Eu3Bi2 (P-3m1)

This crystal was derived from Sr3Bi2 (P-3m1) by replacing Sr by Eu.

The geometry is from PBEsol (our DFT code, 420 eV cutoff) under symmetry constraints. Single-point runs followed with PBEsol+D3(BJ)+U+SOC (VASP; U = 6 eV on Eu f). Values from PBEsol+U (VASP; U = 6 eV on Eu f) follow a separate relaxation.

Computing times, on virtual CPUs of a shared AMD EPYC server
Method | k-points | One run
PBEsol (our DFT code) | 7×7×5 | 41 s on 1 CPU
PBEsol+D3(BJ)+U+SOC (VASP) | 7×7×5 | not given
PBEsol+U (VASP) | 7×7×5 | not given
TASK (VASP) | 7×7×5 | not given
r2SCAN (VASP) | 7×7×5 | not given
HSE06 (our DFT code) | 7×7×5 | 38 s on 16 CPUs
HSE12s (our DFT code) | 7×7×5 | 41 s on 16 CPUs
One run is the wall time to compute the 5-atom cell from scratch, at fixed geometry with those k-points, plus any analysis of its bands, orbitals and charges, which differs between methods.

PBEsol: Without U the 4f levels lie too near the Fermi level. PBEsol+D3(BJ)+U+SOC: An open 4f shell can settle in one of several states; the spins' axis needn't be the easy one; the orbital moments and any gap depend on which of an open shell's states the run finds, which needn't be the lowest. PBEsol+U: An open 4f shell can settle in one of several states. Bulk Eu3Bi2 was computed with parallel spins. At its relaxed geometry under PBEsol, the lower of two antiparallel starts ends within 15 meV per magnetic atom, so the true order is left open.

Trigonal, P-3m1 (No. 164), with a = 5.519 Å, c = 6.758 Å
Eu 1a (0, 0, 0), 2d (1/3, 2/3, 0.302)
Bi 2d (2/3, 1/3, 0.211)

Property | Method and value
Formation energy (eV/atom) | PBEsol gives −0.854
Spin moment per atom (μB) | PBEsol gives 4.20, PBEsol+D3(BJ)+U+SOC gives 4.19, PBEsol+U gives 4.20
Volume per atom (Å³) | PBEsol gives 35.65, PBEsol+U gives 37.69
Bulk modulus (GPa) | PBEsol gives 33

It has no band gap in PBEsol, and the states at the Fermi level are mainly Eu f.

At 0 K, PBEsol finds no imaginary vibration at the zone centre.